Relaxed structures from a DFT study of Br on Si's site in MoSi2 (P6222)

They can include metastable forms and reference structures, such as a clean host or a free molecule. Learned potentials proposed many of the starting structures, and made any amorphous part.

A periodic cell (BrMo24Si47, charge +3), relaxed in r2SCAN:
72
Lattice="0 -7.9397 -6.5772 0 -7.9397 6.5772 -9.1679 0 -6.5772" pbc="T T T"
Si -8.032 -8.609 -10.942
Mo -8.039 -9.933 -8.768
Si -5.714 -8.594 -8.765
Si -8.05 -7.285 -8.763
Mo -5.743 -5.955 -8.775
Si -8.005 -4.622 -8.767
Br -9.146 -14.56 -6.583
Si -6.789 -13.155 -6.575
Mo -4.572 -11.9 -6.569
Si -6.864 -10.602 -6.588
Si -4.588 -9.232 -6.582
Mo -6.878 -7.942 -6.579
Mo -2.299 -7.92 -6.579
Si -9.164 -6.655 -6.579
Si -4.587 -6.637 -6.583
Si -6.882 -5.264 -6.587
Mo -9.166 -3.956 -6.569
Si -6.868 -2.667 -6.582
Si -5.699 -15.239 -4.38
Mo -8.014 -13.902 -4.379
Si -5.734 -12.557 -4.368
Si -7.998 -11.268 -4.384
Si -3.416 -11.254 -4.385
Mo -5.724 -9.928 -4.394
Mo -1.161 -9.91 -4.389
Si -8.033 -8.626 -4.43
Si -3.471 -8.599 -4.377
Si -5.712 -7.293 -4.4
Mo -3.433 -5.963 -4.377
Mo -8.017 -5.947 -4.426
Si -5.746 -4.619 -4.39
Si -1.18 -4.62 -4.355
Si -7.997 -3.316 -4.39
Si -3.428 -3.314 -4.384
Mo -5.734 -1.987 -4.389
Si -1.214 -7.326 -4.236
Si -7.967 -7.331 -2.36
Si -3.483 -15.235 -2.201
Mo -1.155 -13.901 -2.216
Si -3.425 -12.557 -2.205
Si -5.754 -11.259 -2.195
Si -1.182 -11.263 -2.191
Mo -8.012 -9.915 -2.199
Mo -3.442 -9.929 -2.19
Si -5.69 -8.599 -2.2
Si -1.138 -8.621 -2.153
Si -3.465 -7.29 -2.181
Mo -5.746 -5.958 -2.2
Mo -1.151 -5.943 -2.163
Si -7.993 -4.614 -2.225
Si -3.414 -4.619 -2.181
Si -5.751 -3.325 -2.192
Si -1.18 -3.316 -2.186
Mo -3.44 -1.986 -2.194
Si -2.387 -13.171 -0.013
Mo -4.586 -11.9 0.005
Mo 0 -11.927 0.007
Si -2.285 -10.603 0.005
Si -4.583 -9.232 0.004
Si -0.009 -9.235 -0.006
Mo -6.865 -7.933 0.005
Mo -2.291 -7.942 0.01
Si -4.567 -6.638 0.001
Si -2.3 -5.262 0.006
Si -2.291 -2.668 0.002
Si -0.013 -1.423 -0.006
Mo -1.136 -9.927 2.187
Si -3.448 -8.593 2.195
Si -1.132 -7.283 2.185
Mo -3.435 -5.952 2.192
Si -1.166 -4.625 2.189
Si -1.13 -8.604 4.368

A periodic cell (BrMo24Si47, charge +1), relaxed in r2SCAN:
72
Lattice="0 -7.9397 -6.5772 0 -7.9397 6.5772 -9.1679 0 -6.5772" pbc="T T T"
Si -8.058 -8.575 -10.957
Mo -8.015 -9.912 -8.784
Si -5.708 -8.59 -8.758
Si -8.054 -7.296 -8.749
Mo -5.706 -5.946 -8.746
Si -7.978 -4.618 -8.746
Si -6.831 -13.156 -6.552
Mo -4.581 -11.903 -6.564
Si -6.864 -10.593 -6.576
Si -4.585 -9.228 -6.572
Mo -6.871 -7.938 -6.572
Mo -2.301 -7.938 -6.575
Si -9.16 -6.654 -6.569
Si -4.574 -6.634 -6.567
Si -6.874 -5.264 -6.578
Mo -9.164 -3.975 -6.565
Mo -4.586 -3.952 -6.557
Si -6.863 -2.666 -6.572
Si -5.703 -15.224 -4.35
Si -5.73 -12.548 -4.354
Si -7.992 -11.265 -4.368
Si -3.416 -11.247 -4.378
Mo -5.715 -9.912 -4.379
Mo -1.155 -9.935 -4.382
Si -8.038 -8.627 -4.433
Si -3.45 -8.592 -4.375
Si -5.707 -7.288 -4.388
Mo -8.012 -5.95 -4.409
Mo -3.432 -5.949 -4.371
Si -1.147 -4.652 -4.369
Si -5.744 -4.606 -4.378
Si -7.997 -3.311 -4.382
Si -3.415 -3.314 -4.37
Mo -5.727 -1.973 -4.385
Mo -7.978 -13.857 -4.271
Si -1.162 -7.302 -4.255
Si -7.951 -7.346 -2.353
Si -3.477 -15.232 -2.187
Mo -1.156 -13.904 -2.213
Si -3.42 -12.558 -2.192
Si -5.748 -11.25 -2.183
Si -1.176 -11.247 -2.187
Mo -8.014 -9.915 -2.192
Mo -3.443 -9.922 -2.181
Si -5.685 -8.599 -2.187
Si -1.128 -8.606 -2.16
Si -3.461 -7.284 -2.175
Mo -5.739 -5.955 -2.193
Si -7.981 -4.598 -2.205
Si -3.414 -4.62 -2.175
Si -5.751 -3.311 -2.186
Si -1.176 -3.335 -2.188
Mo -3.437 -1.985 -2.182
Mo -1.165 -5.948 -2.144
Br -0.009 -14.624 -0.106
Si -2.36 -13.148 0.009
Mo -0.003 -11.858 -0.002
Si -2.286 -10.593 0.013
Si -0.009 -9.255 -0.01
Si -4.586 -9.23 0.016
Mo -6.874 -7.929 0.015
Mo -2.29 -7.946 0.023
Si -4.577 -6.636 0.012
Si -2.302 -5.267 0.017
Si -2.29 -2.678 0.004
Si -0.013 -1.431 0.016
Mo -1.139 -9.927 2.203
Si -3.451 -8.59 2.205
Si -1.124 -7.293 2.192
Mo -3.433 -5.953 2.197
Si -1.155 -4.62 2.196
Si -1.117 -8.622 4.375

A periodic cell (BrMo24Si47, charge +1, atomic moments summing to 1.7 μB), relaxed in r2SCAN:
72
Lattice="0 -7.9397 -6.5772 0 -7.9397 6.5772 -9.1679 0 -6.5772" pbc="T T T"
Si -8.046 -8.589 -10.956
Mo -8.031 -9.929 -8.776
Si -5.71 -8.59 -8.77
Si -8.055 -7.297 -8.755
Mo -5.724 -5.951 -8.76
Si -7.991 -4.618 -8.758
Si -6.81 -13.166 -6.566
Mo -9.164 -11.9 -6.562
Mo -4.581 -11.903 -6.577
Si -6.863 -10.603 -6.588
Si -4.585 -9.232 -6.585
Mo -6.875 -7.946 -6.582
Mo -2.299 -7.932 -6.584
Si -9.163 -6.66 -6.575
Si -4.576 -6.64 -6.581
Si -6.879 -5.267 -6.585
Mo -9.166 -3.965 -6.568
Mo -4.584 -3.956 -6.564
Si -6.864 -2.671 -6.58
Si -5.718 -15.225 -4.375
Si -5.736 -12.556 -4.365
Si -7.993 -11.266 -4.378
Si -3.423 -11.253 -4.387
Mo -5.721 -9.923 -4.395
Mo -1.158 -9.922 -4.39
Si -8.031 -8.625 -4.426
Si -3.46 -8.598 -4.383
Si -5.708 -7.292 -4.397
Mo -8.012 -5.951 -4.427
Mo -3.43 -5.958 -4.378
Si -5.748 -4.613 -4.388
Si -1.165 -4.635 -4.357
Si -8 -3.318 -4.386
Si -3.422 -3.315 -4.381
Mo -5.735 -1.979 -4.386
Mo -8.006 -13.879 -4.304
Si -1.185 -7.315 -4.241
Mo -1.171 -13.898 -2.265
Si -7.981 -7.334 -2.35
Si -3.474 -15.229 -2.209
Si -3.43 -12.556 -2.207
Si -5.752 -11.255 -2.192
Si -1.182 -11.265 -2.191
Mo -8.018 -9.936 -2.201
Mo -3.447 -9.927 -2.19
Si -5.695 -8.602 -2.194
Si -1.136 -8.62 -2.158
Si -3.465 -7.289 -2.181
Mo -5.738 -5.952 -2.209
Si -7.996 -4.617 -2.212
Si -3.414 -4.617 -2.184
Si -5.756 -3.322 -2.194
Si -1.175 -3.321 -2.191
Mo -3.438 -1.985 -2.195
Mo -1.163 -5.946 -2.146
Br -0.009 -14.565 -0.032
Si -2.371 -13.167 -0.016
Si -2.287 -10.601 0.003
Si -4.591 -9.234 0.003
Si -0.008 -9.243 -0.008
Mo -2.293 -7.95 0.011
Mo -6.854 -7.945 -0.009
Si -4.578 -6.641 -0.002
Si -2.305 -5.264 0.006
Si -2.291 -2.67 -0.002
Si -0.007 -1.418 -0.007
Mo -1.141 -9.926 2.188
Si -3.457 -8.589 2.193
Si -1.132 -7.298 2.183
Mo -3.448 -5.945 2.179
Si -1.175 -4.622 2.184
Si -1.113 -8.604 4.373

A periodic cell (BrMo24Si47, charge -1), relaxed in r2SCAN:
72
Lattice="0 -7.9397 -6.5772 0 -7.9397 6.5772 -9.1679 0 -6.5772" pbc="T T T"
Si -8.034 -8.561 -10.993
Mo -8.012 -9.923 -8.799
Si -5.702 -8.589 -8.783
Si -8.053 -7.31 -8.75
Mo -5.696 -5.955 -8.738
Si -7.974 -4.614 -8.746
Si -6.831 -13.203 -6.553
Mo -4.583 -11.912 -6.572
Mo -9.148 -11.848 -6.551
Si -6.858 -10.606 -6.587
Si -9.16 -9.264 -6.589
Si -4.588 -9.245 -6.588
Mo -6.866 -7.954 -6.581
Mo -2.3 -7.963 -6.611
Si -9.154 -6.67 -6.569
Si -4.562 -6.657 -6.574
Si -6.87 -5.27 -6.581
Mo -9.158 -3.975 -6.562
Mo -4.583 -3.952 -6.555
Si -6.846 -2.672 -6.587
Si -9.151 -1.414 -6.584
Si -5.744 -15.208 -4.39
Si -5.731 -12.565 -4.36
Si -7.98 -11.268 -4.371
Si -3.415 -11.258 -4.388
Mo -5.707 -9.926 -4.39
Mo -1.144 -9.934 -4.397
Si -8.031 -8.621 -4.414
Si -3.438 -8.606 -4.393
Si -5.695 -7.297 -4.39
Mo -8.001 -5.966 -4.418
Mo -3.412 -5.958 -4.384
Si -1.143 -4.656 -4.355
Si -5.744 -4.61 -4.385
Si -7.986 -3.316 -4.389
Si -3.407 -3.324 -4.377
Mo -5.722 -1.981 -4.376
Mo -7.999 -13.85 -4.231
Si -1.155 -7.303 -4.242
Mo -1.162 -13.916 -2.267
Si -7.961 -7.349 -2.315
Si -3.477 -15.24 -2.213
Si -3.425 -12.563 -2.205
Si -5.744 -11.258 -2.189
Si -1.158 -11.264 -2.193
Mo -8.03 -9.959 -2.212
Mo -3.43 -9.936 -2.193
Si -5.672 -8.615 -2.2
Si -1.121 -8.626 -2.164
Si -3.45 -7.294 -2.179
Mo -5.707 -5.945 -2.22
Si -7.982 -4.612 -2.195
Si -3.414 -4.628 -2.186
Si -5.746 -3.32 -2.194
Si -1.161 -3.336 -2.195
Mo -3.435 -1.997 -2.193
Mo -1.17 -5.956 -2.129
Br -0.131 -14.573 -0.087
Mo -6.787 -7.979 -0.068
Si -2.359 -13.143 -0.007
Si -2.28 -10.592 0
Si -4.593 -9.236 0
Mo -2.281 -7.963 0.011
Si -4.573 -6.65 0.003
Si -2.3 -5.269 0.009
Si -2.284 -2.678 -0.007
Mo -1.145 -9.934 2.189
Si -3.458 -8.594 2.188
Si -1.123 -7.313 2.187
Mo -3.436 -5.943 2.182
Si -1.159 -4.621 2.181
Si -1.104 -8.635 4.37

A periodic cell (BrMo24Si47, charge -3), relaxed in r2SCAN:
72
Lattice="0 -7.9397 -6.5772 0 -7.9397 6.5772 -9.1679 0 -6.5772" pbc="T T T"
Si -8.014 -8.579 -10.947
Mo -8.012 -5.966 -10.682
Mo -8.007 -9.932 -8.797
Si -5.696 -8.576 -8.785
Si -8.055 -7.341 -8.708
Mo -5.685 -5.941 -8.711
Si -7.98 -4.602 -8.714
Si -6.833 -13.183 -6.578
Mo -4.594 -11.899 -6.582
Si -6.875 -10.608 -6.584
Si -4.585 -9.235 -6.594
Mo -6.868 -7.961 -6.578
Mo -2.281 -7.929 -6.608
Si -4.545 -6.646 -6.577
Si -6.866 -5.264 -6.576
Mo -4.581 -3.943 -6.554
Si -6.849 -2.671 -6.587
Si -9.159 -1.412 -6.586
Si -5.786 -15.199 -4.41
Si -5.765 -12.577 -4.362
Si -8.028 -11.301 -4.387
Si -3.437 -11.254 -4.395
Mo -5.726 -9.915 -4.393
Mo -1.159 -9.928 -4.398
Si -8.034 -8.619 -4.401
Si -3.447 -8.593 -4.409
Si -5.698 -7.288 -4.397
Mo -7.997 -5.962 -4.437
Mo -3.408 -5.946 -4.39
Si -5.746 -4.604 -4.387
Si -1.121 -4.629 -4.377
Si -7.99 -3.327 -4.382
Si -3.398 -3.319 -4.381
Mo -5.727 -1.983 -4.375
Si -1.147 -7.317 -4.204
Mo -1.202 -13.859 -2.353
Si -8.032 -7.308 -2.291
Si -3.457 -15.201 -2.226
Si -3.449 -12.556 -2.215
Si -1.195 -11.254 -2.222
Si -5.755 -11.247 -2.2
Mo -8.043 -9.957 -2.213
Mo -3.454 -9.915 -2.213
Si -5.695 -8.607 -2.222
Si -3.455 -7.283 -2.183
Mo -5.706 -5.942 -2.234
Si -8.023 -4.651 -2.212
Si -3.424 -4.62 -2.19
Si -5.761 -3.32 -2.195
Si -1.169 -3.326 -2.194
Mo -3.441 -1.981 -2.188
Si -1.132 -8.634 -2.144
Mo -1.198 -5.956 -2.11
Mo -0.035 -11.813 -0.082
Mo -6.786 -7.996 -0.12
Si -2.315 -13.143 -0.037
Si -2.294 -10.582 -0.014
Si -0.007 -9.281 0.003
Si -4.598 -9.237 -0.01
Mo -2.293 -7.969 0.02
Si -4.601 -6.658 -0.008
Si 0 -6.669 0.011
Si -2.321 -5.255 0.007
Mo 0 -3.97 0.019
Si -2.289 -2.665 -0.012
Br -0.004 -14.603 0.116
Mo -3.478 -5.934 2.146
Mo -1.157 -9.924 2.212
Si -3.484 -8.584 2.191
Si -1.126 -7.314 2.175
Si -1.202 -4.61 2.168
Si -1.095 -8.577 4.387

A periodic cell (BrMo24Si47, charge -3, atomic moments summing to 1.7 μB), relaxed in r2SCAN:
72
Lattice="0 -7.9397 -6.5772 0 -7.9397 6.5772 -9.1679 0 -6.5772" pbc="T T T"
Si -8.032 -8.594 -10.951
Mo -8.001 -9.926 -8.794
Si -5.691 -8.589 -8.772
Si -8.053 -7.329 -8.733
Mo -5.692 -5.942 -8.737
Si -7.982 -4.611 -8.737
Si -6.836 -13.152 -6.573
Mo -4.586 -11.897 -6.583
Si -6.869 -10.596 -6.587
Si -4.574 -9.231 -6.589
Mo -6.873 -7.954 -6.583
Si -9.167 -6.666 -6.577
Si -4.558 -6.646 -6.58
Si -6.867 -5.264 -6.587
Si -6.856 -2.673 -6.583
Br -9.08 -14.602 -6.514
Mo -2.343 -7.962 -6.524
Si -5.735 -15.217 -4.374
Si -5.754 -12.564 -4.364
Si -8.017 -11.281 -4.384
Si -3.435 -11.254 -4.396
Mo -5.737 -9.914 -4.389
Mo -1.144 -9.945 -4.386
Si -8.035 -8.623 -4.411
Si -3.467 -8.6 -4.386
Si -5.71 -7.289 -4.397
Mo -7.991 -5.958 -4.447
Mo -3.437 -5.94 -4.375
Si -5.741 -4.611 -4.388
Si -1.135 -4.631 -4.385
Si -7.995 -3.331 -4.381
Si -3.407 -3.316 -4.384
Mo -5.723 -1.987 -4.383
Mo -7.998 -13.902 -4.177
Si -1.157 -7.326 -4.247
Mo -1.192 -13.853 -2.373
Si -8.034 -7.313 -2.322
Si -3.428 -15.195 -2.195
Si -3.432 -12.559 -2.213
Si -1.196 -11.258 -2.211
Si -5.754 -11.245 -2.197
Mo -8.036 -9.945 -2.201
Mo -3.463 -9.912 -2.207
Si -5.707 -8.602 -2.198
Si -1.129 -8.625 -2.16
Si -3.467 -7.288 -2.188
Mo -5.731 -5.952 -2.216
Si -8.02 -4.642 -2.213
Si -3.42 -4.615 -2.191
Si -5.767 -3.32 -2.196
Si -1.176 -3.324 -2.193
Mo -3.441 -1.985 -2.2
Mo -1.188 -5.958 -2.138
Mo -0.028 -11.806 -0.051
Si -2.319 -13.169 -0.032
Mo -4.584 -11.891 0.011
Si -2.292 -10.589 -0.012
Si -0.011 -9.273 -0.004
Si -4.589 -9.245 -0.001
Mo -6.817 -7.983 -0.038
Mo -2.293 -7.963 0.014
Si -4.593 -6.654 -0.008
Si -2.314 -5.257 0.001
Mo 0 -3.976 0.007
Si -2.295 -2.666 -0.005
Si -0.011 -1.412 0.001
Mo -3.477 -5.94 2.146
Mo -1.158 -9.92 2.214
Si -3.471 -8.581 2.201
Si -1.125 -7.315 2.172
Si -1.194 -4.606 2.164
Si -1.113 -8.568 4.405

A periodic cell (BrMo24Si47, charge -2, atomic moments summing to 0.9 μB), relaxed in r2SCAN:
72
Lattice="0 -7.9397 -6.5772 0 -7.9397 6.5772 -9.1679 0 -6.5772" pbc="T T T"
Si -8.037 -8.596 -10.943
Mo -8.01 -9.929 -8.793
Si -5.698 -8.586 -8.774
Si -8.056 -7.331 -8.728
Mo -5.69 -5.941 -8.732
Si -7.975 -4.61 -8.734
Si -6.839 -13.163 -6.574
Mo -4.591 -11.899 -6.585
Si -6.87 -10.603 -6.587
Si -4.581 -9.231 -6.591
Mo -6.869 -7.955 -6.584
Mo -2.285 -7.926 -6.596
Si -9.166 -6.667 -6.574
Si -4.551 -6.642 -6.58
Si -6.869 -5.267 -6.583
Mo -9.167 -3.975 -6.569
Mo -4.582 -3.949 -6.558
Si -6.856 -2.675 -6.58
Br -9.146 -14.632 -6.488
Si -5.738 -15.215 -4.372
Si -5.755 -12.563 -4.365
Si -8.015 -11.286 -4.385
Si -3.434 -11.25 -4.395
Mo -5.726 -9.91 -4.393
Mo -1.163 -9.932 -4.396
Si -8.029 -8.62 -4.409
Si -3.454 -8.592 -4.402
Si -5.704 -7.287 -4.398
Mo -7.999 -5.956 -4.44
Mo -3.418 -5.944 -4.385
Si -5.747 -4.608 -4.388
Si -1.131 -4.63 -4.381
Si -7.995 -3.333 -4.38
Si -3.404 -3.316 -4.382
Mo -5.728 -1.983 -4.382
Mo -7.999 -13.906 -4.168
Si -1.155 -7.326 -4.216
Mo -1.202 -13.859 -2.35
Si -8.03 -7.308 -2.311
Si -3.451 -15.204 -2.224
Si -3.443 -12.552 -2.213
Si -1.197 -11.258 -2.214
Si -5.752 -11.244 -2.198
Mo -8.027 -9.945 -2.202
Mo -3.459 -9.912 -2.205
Si -5.707 -8.598 -2.203
Si -3.461 -7.284 -2.186
Mo -5.723 -5.95 -2.22
Si -8.025 -4.65 -2.208
Si -3.42 -4.616 -2.191
Si -5.765 -3.323 -2.195
Si -1.173 -3.328 -2.194
Mo -3.438 -1.98 -2.188
Si -1.133 -8.631 -2.146
Mo -1.187 -5.955 -2.131
Mo -0.029 -11.824 -0.061
Si -2.32 -13.15 -0.036
Si -2.292 -10.587 -0.011
Si -0.007 -9.276 0.001
Si -4.593 -9.238 -0.002
Mo -6.828 -7.97 -0.041
Mo -2.296 -7.963 0.019
Si -4.596 -6.652 -0.009
Si -2.315 -5.258 0.002
Si -2.29 -2.67 -0.01
Si -0.001 -1.424 -0.004
Mo -3.474 -5.939 2.149
Mo -1.153 -9.924 2.213
Si -3.472 -8.587 2.195
Si -1.125 -7.312 2.173
Si -1.2 -4.611 2.166
Si -1.093 -8.575 4.385

A periodic cell (BrMo24Si47, atomic moments summing to 0.8 μB), relaxed in r2SCAN:
72
Lattice="0 -7.9397 -6.5772 0 -7.9397 6.5772 -9.1679 0 -6.5772" pbc="T T T"
Si -8.053 -8.569 -10.963
Mo -8.015 -9.916 -8.785
Si -5.705 -8.587 -8.764
Si -8.055 -7.299 -8.745
Mo -5.701 -5.945 -8.74
Si -7.976 -4.613 -8.742
Mo -9.158 -11.853 -6.555
Mo -4.584 -11.902 -6.568
Si -6.862 -10.595 -6.577
Si -4.585 -9.231 -6.576
Mo -6.869 -7.943 -6.573
Mo -2.296 -7.941 -6.583
Si -9.159 -6.659 -6.566
Si -4.567 -6.639 -6.568
Si -6.873 -5.264 -6.576
Mo -9.164 -3.974 -6.561
Mo -4.582 -3.95 -6.553
Si -6.858 -2.668 -6.572
Si -6.834 -13.166 -6.548
Si -5.72 -15.214 -4.358
Si -5.732 -12.551 -4.354
Si -7.989 -11.26 -4.364
Si -3.421 -11.248 -4.379
Mo -5.713 -9.913 -4.383
Mo -1.153 -9.93 -4.384
Si -8.034 -8.623 -4.423
Si -3.448 -8.594 -4.379
Si -5.703 -7.288 -4.386
Mo -8.007 -5.952 -4.416
Mo -3.425 -5.95 -4.372
Si -1.146 -4.65 -4.359
Si -5.744 -4.606 -4.378
Si -7.996 -3.313 -4.379
Si -3.413 -3.314 -4.371
Mo -5.727 -1.971 -4.38
Mo -7.989 -13.851 -4.249
Si -1.159 -7.3 -4.245
Mo -1.167 -13.904 -2.256
Si -7.969 -7.341 -2.342
Si -3.472 -15.229 -2.198
Si -3.423 -12.555 -2.196
Si -1.173 -11.257 -2.183
Si -5.746 -11.248 -2.182
Mo -8.017 -9.934 -2.193
Mo -3.444 -9.923 -2.181
Si -5.689 -8.601 -2.184
Si -1.128 -8.613 -2.156
Si -3.46 -7.284 -2.174
Mo -5.731 -5.948 -2.201
Si -7.991 -4.606 -2.194
Si -3.414 -4.617 -2.177
Si -5.754 -3.313 -2.186
Si -1.171 -3.331 -2.187
Mo -3.437 -1.985 -2.183
Mo -1.169 -5.948 -2.133
Br -0.039 -14.61 -0.083
Si -2.353 -13.148 0.002
Si -2.284 -10.591 0.011
Si -0.004 -9.257 -0.006
Si -4.59 -9.23 0.014
Mo -2.289 -7.951 0.021
Mo -6.85 -7.943 -0.005
Si -4.581 -6.639 0.009
Si -2.303 -5.265 0.017
Si -2.289 -2.675 0.004
Si -0.004 -1.425 0.007
Mo -1.145 -9.925 2.202
Si -3.456 -8.587 2.202
Si -1.126 -7.301 2.191
Mo -3.444 -5.943 2.187
Si -1.165 -4.617 2.192
Si -1.107 -8.618 4.377

A periodic cell (BrMo24Si47, charge +2, atomic moments summing to 0.8 μB), relaxed in r2SCAN:
72
Lattice="0 -7.9397 -6.5772 0 -7.9397 6.5772 -9.1679 0 -6.5772" pbc="T T T"
Si -8.046 -8.603 -10.954
Mo -8.03 -9.928 -8.772
Si -5.714 -8.593 -8.765
Si -8.053 -7.29 -8.763
Mo -5.733 -5.952 -8.774
Si -8.002 -4.623 -8.765
Br -9.144 -14.558 -6.597
Si -6.799 -13.157 -6.575
Mo -4.576 -11.904 -6.571
Si -6.864 -10.601 -6.587
Si -4.588 -9.23 -6.582
Mo -6.877 -7.943 -6.58
Mo -2.31 -7.928 -6.578
Si -9.164 -6.654 -6.579
Si -4.586 -6.637 -6.582
Si -6.882 -5.267 -6.589
Mo -4.589 -3.961 -6.57
Si -6.867 -2.669 -6.583
Si -5.698 -15.237 -4.375
Si -5.736 -12.555 -4.369
Si -7.997 -11.267 -4.383
Si -3.418 -11.252 -4.386
Mo -5.724 -9.924 -4.392
Mo -1.157 -9.924 -4.387
Si -8.036 -8.623 -4.428
Si -3.466 -8.599 -4.38
Si -5.713 -7.293 -4.397
Mo -3.437 -5.957 -4.377
Mo -8.015 -5.949 -4.424
Si -5.748 -4.615 -4.389
Si -1.177 -4.628 -4.361
Si -8 -3.315 -4.39
Si -3.427 -3.313 -4.381
Mo -5.734 -1.981 -4.389
Mo -8.003 -13.888 -4.347
Si -1.203 -7.323 -4.249
Si -7.972 -7.333 -2.349
Si -3.481 -15.235 -2.201
Mo -1.158 -13.896 -2.226
Si -3.425 -12.557 -2.205
Si -5.754 -11.258 -2.194
Si -1.181 -11.261 -2.192
Mo -8.018 -9.924 -2.202
Mo -3.443 -9.928 -2.189
Si -5.693 -8.601 -2.198
Si -1.133 -8.618 -2.159
Si -3.465 -7.29 -2.184
Mo -5.74 -5.958 -2.201
Mo -1.157 -5.946 -2.162
Si -7.991 -4.615 -2.223
Si -3.414 -4.618 -2.183
Si -5.752 -3.322 -2.194
Si -1.178 -3.319 -2.189
Mo -3.439 -1.984 -2.193
Si -2.379 -13.172 -0.009
Mo -0.002 -11.912 0.002
Si -2.287 -10.604 0.005
Si -4.586 -9.234 0.004
Si -0.009 -9.239 -0.008
Mo -6.865 -7.936 0.006
Mo -2.291 -7.945 0.01
Si -4.569 -6.639 0
Si -2.3 -5.266 0.006
Mo 0 -3.965 0.006
Si -2.291 -2.671 0.001
Si -0.014 -1.418 -0.002
Mo -1.141 -9.925 2.187
Si -3.449 -8.593 2.195
Si -1.128 -7.288 2.186
Mo -3.438 -5.952 2.191
Si -1.164 -4.624 2.187
Si -1.117 -8.604 4.378

A periodic cell (BrMo24Si47, charge -3), relaxed in r2SCAN:
72
Lattice="0 -7.9397 -6.5772 0 -7.9397 6.5772 -9.1679 0 -6.5772" pbc="T T T"
Si -8.051 -8.564 -10.999
Mo -8.025 -9.942 -8.779
Si -5.711 -8.603 -8.766
Si -8.069 -7.326 -8.746
Mo -5.717 -5.966 -8.731
Si -8 -4.629 -8.734
Mo -4.584 -11.905 -6.561
Si -6.861 -10.605 -6.563
Si -4.583 -9.257 -6.575
Mo -6.887 -7.964 -6.571
Si -4.593 -6.667 -6.565
Si -6.888 -5.277 -6.572
Mo -4.609 -3.97 -6.551
Si -6.873 -2.682 -6.577
Si -6.841 -13.178 -6.534
Mo -2.396 -8.011 -6.516
Mo -9.107 -11.855 -6.434
Si -5.762 -15.226 -4.387
Si -3.434 -11.268 -4.378
Mo -1.146 -9.967 -4.372
Mo -5.734 -9.928 -4.365
Si -8.047 -8.639 -4.404
Si -3.468 -8.611 -4.361
Si -5.728 -7.301 -4.376
Mo -8.001 -5.982 -4.42
Mo -3.451 -5.958 -4.363
Si -5.76 -4.629 -4.369
Si -8.013 -3.327 -4.383
Si -3.433 -3.336 -4.372
Mo -5.743 -1.997 -4.359
Si -5.737 -12.575 -4.346
Si -7.975 -11.268 -4.339
Si -1.143 -7.315 -4.321
Si -1.172 -4.661 -4.323
Mo -7.996 -13.869 -4.222
Mo -1.201 -13.973 -2.385
Si -8.012 -7.382 -2.313
Si -3.487 -15.254 -2.19
Si -3.43 -12.582 -2.204
Si -5.76 -11.271 -2.175
Si -1.161 -11.317 -2.169
Mo -8.055 -9.976 -2.205
Mo -3.447 -9.945 -2.182
Si -5.689 -8.62 -2.186
Si -1.137 -8.627 -2.185
Si -3.477 -7.308 -2.177
Mo -5.742 -5.959 -2.191
Si -8.028 -4.61 -2.194
Si -3.434 -4.635 -2.18
Si -5.775 -3.329 -2.182
Si -1.182 -3.332 -2.182
Mo -3.454 -2.017 -2.201
Mo -1.181 -5.972 -2.138
Br -0.061 -14.342 -0.189
Mo -6.804 -8.023 -0.061
Si -2.393 -13.185 0
Si -2.287 -10.628 0.009
Si -4.62 -9.263 0.009
Si -0.013 -9.251 -0.01
Mo -2.3 -7.975 0.004
Si -4.596 -6.669 0.005
Si -0.004 -6.67 0.009
Si -2.32 -5.275 0.004
Mo -0.018 -3.985 0.019
Si -2.308 -2.684 0.008
Si -0.026 -1.364 0.01
Mo -1.179 -9.936 2.191
Si -3.478 -8.604 2.197
Si -1.143 -7.356 2.164
Mo -3.49 -5.954 2.162
Si -1.189 -4.636 2.176
Si -1.138 -8.624 4.407
